Relaxed structures: Bi2SbGaTe6

In Bi2SbGaTe6, every Te atom was replaced by S or Se. Each began in the structure of Bi2SbGaTe6, and the atoms and the lattice relaxed within its symmetry.

Bi2SbGaTe6 (R3m), relaxed in rVV10:
{"group": "R3m", "cell": {"a": 4.381, "c": 60.736}, "sites": [["Bi", "3a", 0, 0, 0.2007], ["Bi", "3a", 0, 0, 0.7975], ["Ga", "3a", 0, 0, 0.7006], ["Sb", "3a", 0, 0, 0.3037], ["Te", "3a", 0, 0, 0.0026], ["Te", "3a", 0, 0, 0.1012], ["Te", "3a", 0, 0, 0.3891], ["Te", "3a", 0, 0, 0.4991], ["Te", "3a", 0, 0, 0.6085], ["Te", "3a", 0, 0, 0.897]]}

Bi2SbGaTe6 (R3m), relaxed in r2SCAN+D3(BJ)-ATM:
{"group": "R3m", "cell": {"a": 4.272, "c": 61.884}, "sites": [["Bi", "3a", 0, 0, 0.1998], ["Bi", "3a", 0, 0, 0.7987], ["Ga", "3a", 0, 0, 0.6989], ["Sb", "3a", 0, 0, 0.3047], ["Te", "3a", 0, 0, 0.0027], ["Te", "3a", 0, 0, 0.1035], ["Te", "3a", 0, 0, 0.3865], ["Te", "3a", 0, 0, 0.4994], ["Te", "3a", 0, 0, 0.6107], ["Te", "3a", 0, 0, 0.8951]]}

Bi2SbGaS6 (R3m), unstable to distortion according to a learned potential, relaxed in rVV10:
{"group": "R3m", "cell": {"a": 3.941, "c": 54.793}, "sites": [["Bi", "3a", 0, 0, 0.201], ["Bi", "3a", 0, 0, 0.7967], ["Ga", "3a", 0, 0, 0.7004], ["S", "3a", 0, 0, 0.0037], ["S", "3a", 0, 0, 0.1021], ["S", "3a", 0, 0, 0.386], ["S", "3a", 0, 0, 0.4989], ["S", "3a", 0, 0, 0.6113], ["S", "3a", 0, 0, 0.8957], ["Sb", "3a", 0, 0, 0.3042]]}

Bi2SbGaS6 (R3m), unstable to distortion according to a learned potential, relaxed in r2SCAN+D3(BJ)-ATM:
{"group": "R3m", "cell": {"a": 3.86, "c": 55.573}, "sites": [["Bi", "3a", 0, 0, 0.2002], ["Bi", "3a", 0, 0, 0.7976], ["Ga", "3a", 0, 0, 0.6991], ["S", "3a", 0, 0, 0.0037], ["S", "3a", 0, 0, 0.1038], ["S", "3a", 0, 0, 0.3838], ["S", "3a", 0, 0, 0.4991], ["S", "3a", 0, 0, 0.6132], ["S", "3a", 0, 0, 0.8942], ["Sb", "3a", 0, 0, 0.3053]]}

Bi2SbGaSe6 (R3m), unstable to distortion according to a learned potential, relaxed in rVV10:
{"group": "R3m", "cell": {"a": 4.107, "c": 56.901}, "sites": [["Bi", "3a", 0, 0, 0.2031], ["Bi", "3a", 0, 0, 0.799], ["Ga", "3a", 0, 0, 0.2995], ["Sb", "3a", 0, 0, 0.6963], ["Se", "3a", 0, 0, 0.1034], ["Se", "3a", 0, 0, 0.3903], ["Se", "3a", 0, 0, 0.5009], ["Se", "3a", 0, 0, 0.6124], ["Se", "3a", 0, 0, 0.8986], ["Se", "3a", 0, 0, 0.9966]]}

Bi2SbGaSe6 (R3m), unstable to distortion according to a learned potential, relaxed in r2SCAN+D3(BJ)-ATM:
{"group": "R3m", "cell": {"a": 4.008, "c": 57.941}, "sites": [["Bi", "3a", 0, 0, 0.202], ["Bi", "3a", 0, 0, 0.8], ["Ga", "3a", 0, 0, 0.301], ["Sb", "3a", 0, 0, 0.6951], ["Se", "3a", 0, 0, 0.1053], ["Se", "3a", 0, 0, 0.3881], ["Se", "3a", 0, 0, 0.5008], ["Se", "3a", 0, 0, 0.6148], ["Se", "3a", 0, 0, 0.8966], ["Se", "3a", 0, 0, 0.9965]]}
